Relaxed structures: MgSnO2

In MgSnO2, a fraction x of the Sn atoms was replaced by Ge. Every composition used one cell of 8 atoms with 2 of these sites, and the atoms and the lattice relaxed.

MgSnO2 (P21/m), relaxed in PBE (VASP):
{"group": "P2_1/m", "cell": {"a": 5.107, "b": 3.616, "c": 7.608, "beta": 104.61}, "sites": [["Mg", "2e", 0.4346, 0.75, 0.3513], ["O", "2e", 0.1315, 0.75, 0.1225], ["O", "2e", 0.2981, 0.25, 0.4048], ["Sn", "2e", 0.0728, 0.75, 0.8143]]}

MgSnO2 (P21/m), relaxed in PBE+D3(BJ) (CP2K):
{"group": "P2_1/m", "cell": {"a": 5.004, "b": 3.619, "c": 7.394, "beta": 101.5}, "sites": [["Mg", "2e", 0.4364, 0.75, 0.3471], ["O", "2e", 0.1315, 0.75, 0.1224], ["O", "2e", 0.2915, 0.25, 0.4107], ["Sn", "2e", 0.0802, 0.75, 0.8055]]}

Mg2SnGeO4 (Pm), unstable to distortion according to a learned potential, relaxed in PBE+D3(BJ) (CP2K):
{"group": "Pm", "cell": {"a": 4.876, "b": 3.434, "c": 7.36, "beta": 100.23}, "sites": [["Ge", "1a", 0.9634, 0, 0.2053], ["Mg", "1a", 0.525, 0, 0.6573], ["Mg", "1b", 0.4811, 0.5, 0.3329], ["O", "1a", 0.292, 0, 0.3954], ["O", "1a", 0.8378, 0, 0.8897], ["O", "1b", 0.1398, 0.5, 0.1234], ["O", "1b", 0.7019, 0.5, 0.5886], ["Sn", "1b", 0.059, 0.5, 0.8074]]}

MgGeO2 (P21/m), unstable to distortion according to a learned potential, relaxed in PBE (VASP) (doubtful):
{"group": "P2_1/m", "cell": {"a": 4.78, "b": 3.192, "c": 7.463, "beta": 98.22}, "sites": [["Ge", "2e", 0.0105, 0.75, 0.7898], ["Mg", "2e", 0.4955, 0.25, 0.6632], ["O", "2e", 0.169, 0.75, 0.1222], ["O", "2e", 0.2918, 0.25, 0.4058]]}

MgGeO2 (P21/m), unstable to distortion according to a learned potential, relaxed in PBE+D3(BJ) (CP2K):
{"group": "P2_1/m", "cell": {"a": 4.741, "b": 3.255, "c": 7.246, "beta": 98.57}, "sites": [["Ge", "2e", 0.0257, 0.75, 0.7977], ["Mg", "2e", 0.498, 0.25, 0.6674], ["O", "2e", 0.1595, 0.75, 0.1131], ["O", "2e", 0.289, 0.25, 0.4018]]}
